Relaxed structures: CoFe

Films of CoFe with (100) faces were cut to different thicknesses. Each has the bulk's composition, and bare surfaces. The in-plane lattice was held at the bulk's, and all atoms relaxed.

The (100) surface of CoFe (Cmmm), 4.2 Å film, spin-polarized, relaxed in PBEsol (VASP):
6
Lattice="3.9381 0 0 0 3.9787 0 0 0 15.7827" pbc="T T F"
Fe 0 1.989 6.54
Co 1.969 0 6.59
Fe 0 0 7.891
Co 1.969 1.989 7.891
Co 1.969 0 9.193
Fe 0 1.989 9.243

The (100) surface of CoFe (Cmmm), 5.6 Å film, spin-polarized, relaxed in PBEsol (VASP):
8
Lattice="3.9381 0 0 0 3.9787 0 0 0 17.1741" pbc="T T F"
Fe 0 1.989 6.534
Co 1.969 0 6.629
Co 1.969 1.989 7.832
Fe 0 0 7.866
Co 1.969 0 9.342
Fe 0 1.989 9.309
Co 1.969 1.989 10.545
Fe 0 0 10.64

The (100) surface of CoFe (Cmmm), 7.0 Å film, spin-polarized, relaxed in PBEsol (VASP):
10
Lattice="3.9381 0 0 0 3.9787 0 0 0 18.5654" pbc="T T F"
Fe 0 1.989 6.54
Co 1.969 0 6.624
Fe 0 0 7.884
Co 1.969 1.989 7.853
Co 1.969 0 9.283
Fe 0 1.989 9.283
Fe 0 0 10.682
Co 1.969 1.989 10.713
Co 1.969 0 11.941
Fe 0 1.989 12.026

The (100) surface of CoFe (Cmmm), 8.3 Å film, spin-polarized, relaxed in PBEsol (VASP):
12
Lattice="3.9381 0 0 0 3.9787 0 0 0 19.9568" pbc="T T F"
Fe 0 1.989 6.521
Co 1.969 0 6.611
Co 1.969 1.989 7.84
Fe 0 0 7.866
Co 1.969 0 9.304
Fe 0 1.989 9.291
Fe 0 0 10.666
Co 1.969 1.989 10.653
Co 1.969 0 12.117
Fe 0 1.989 12.091
Co 1.969 1.989 13.346
Fe 0 0 13.435
